Crystal record: KNbS3 (R-3)

This crystal was built from LiTaO3 (P-1) by replacing Ta by Nb, then replacing Li by K, then replacing O by S.

Method
Structure relaxed by r2SCAN in our DFT code. Also run on that structure: the hybrid HSE06 (our DFT code). Relaxed separately: PBEsol (our DFT code).

Computing times, on virtual CPUs of a shared AMD EPYC server
Method | k-points | One run
r2SCAN (our DFT code) | 5×5×5 | 51 s on 1 CPU
PBEsol (our DFT code) | 5×5×5 | 24 s on 1 CPU
r2SCAN+D3(BJ) (our DFT code) | 5×5×5 | 32 s on 1 CPU
mTASK (VASP) | 5×5×5 | not given
HSE06 (our DFT code) | 3×3×3 | 45 s on 1 CPU
PBEsol+DMFT (w2dynamics) | 6×6×6 | not given
One run is the wall time to compute the 10-atom cell from scratch, at fixed geometry with those k-points, plus any analysis of its bands, orbitals and charges, which differs between methods. DMFT's k-points and times are for primitive cells, which can have fewer atoms, and one run covers its bands and all the iterations of its loop.

The formation energy's elemental references include the S8 molecule.

Properties
Property | Method and value
Band gap (eV) | r2SCAN gives 1.58, HSE06 gives 2.13, PBEsol gives 1.25
Formation energy (eV/atom) | r2SCAN gives −1.267, PBEsol gives −1.081
Volume per atom (Å³) | r2SCAN gives 25.73, PBEsol gives 24.85
Mean static permittivity | r2SCAN gives 12.7
Bulk modulus (GPa) | PBEsol gives 27
Harmonic-mean electron mass (m_e) | PBEsol gives 2.135

In r2SCAN the valence edge is mainly S p; the conduction edge is mainly Nb d and S p. Dynamical mean-field theory (PBEsol+DMFT in w2dynamics; U = 3.1 eV and J = 0.48 eV on Nb d; a static U of 3 eV on S p) describes the paramagnet at 600 K. Such results depend on U and J, and a gap is typically 0.6 eV off. The paramagnet is an insulator, whose states are 8% Nb d just below the gap and 77% just above. It has a gap of about 1.6 eV and no large unscreened d moment.

Stability
At 0 K, r2SCAN finds no imaginary vibration at the zone centre, though the machine-learned potential MACE-MPA-0 finds it unstable, with imaginary vibration in a supercell of 80 atoms (down to 28i cm⁻¹).

Structure
The crystal is trigonal (R-3). Its primitive cell in POSCAR format:
KNbS3
1.0
6.5679 -0.5503 0.383
0.5889 7.7236 0.9995
3.1548 1.8708 5.4895
K S Nb
2 6 2
Direct
0.1262 0.3785 0.2477
0.8738 0.6215 0.7523
0.9356 0.7788 0.0899
0.0644 0.2212 0.9101
0.5255 0.2212 0.3432
0.4745 0.7788 0.6568
0.3687 0.7788 0.1957
0.6313 0.2212 0.8043
0.3433 0.0299 0.8134
0.6567 0.9701 0.1866

K has 6 S at 3.14 to 3.32 Å; Nb has 6 S at 2.38 to 2.55 Å.